Computed properties of SnPb3Se3Te (Pm)

SnPb3Se3Te was derived from SnGe3Se3Te (Pm; itself made from GeSe by substitution) by replacing Ge by Pb.

We optimised the atoms and lattice with plane-wave rVV10 in our DFT code, keeping the symmetry. We then ran the hybrid HSE06@PBE (GPAW) and GLLB-SC (GPAW) on the result.

Computing times, on virtual CPUs of a shared Intel Xeon (Granite Rapids) server
Method | k-points | One run
rVV10 (our DFT code) | 8×9×3 | not given
GLLB-SC (GPAW) | 8×9×3 | 5 min on 4 CPUs
HSE06@PBE (GPAW) | 4×5×2 | 4.5 min on 6 CPUs
One run is the wall time to compute the 8-atom cell from scratch, at fixed geometry with those k-points, plus any analysis of its bands, orbitals and charges, which differs between methods.

An atom moved by 1.2 Å as the cell relaxed, so its bonds may not be those that it was built with. The HSE06@PBE k-mesh misses a band edge, which was reached by a step of 0.50 eV along the rVV10 bands. Spin-orbit coupling is left out of the properties listed below, though the crystal holds Pb and Te. The geometry comes from the rVV10 functional, which tends to make lattice constants too large, by up to about 3%.

data_SnPb3Se3Te
_symmetry_space_group_name_H-M 'Pm'
_symmetry_Int_Tables_number 6
_cell_length_a 4.516
_cell_length_b 4.455
_cell_length_c 12.592
_cell_angle_alpha 90
_cell_angle_beta 90.41
_cell_angle_gamma 90
loop_
_atom_site_label
_atom_site_fract_x
_atom_site_fract_y
_atom_site_fract_z
Pb1 0.7714 0.5 0.1313
Pb2 0.2423 0 0.8732
Pb3 0.2694 0 0.3742
Se1 0.2397 0 0.1281
Se2 0.2138 0 0.6235
Se3 0.7413 0.5 0.3793
Sn1 0.7877 0.5 0.6164
Te1 0.7343 0.5 0.874

Property | Method and value
Band gap (eV) | rVV10 gives 0.10, HSE06@PBE gives 0.45, GLLB-SC gives 0.56
Formation energy (eV/atom) | rVV10 gives −0.488
Volume per atom (Å³) | rVV10 gives 31.67
Harmonic-mean electron mass (m_e) | GLLB-SC gives 0.184

The rVV10 gap is so narrow that the bands may be crossed or inverted.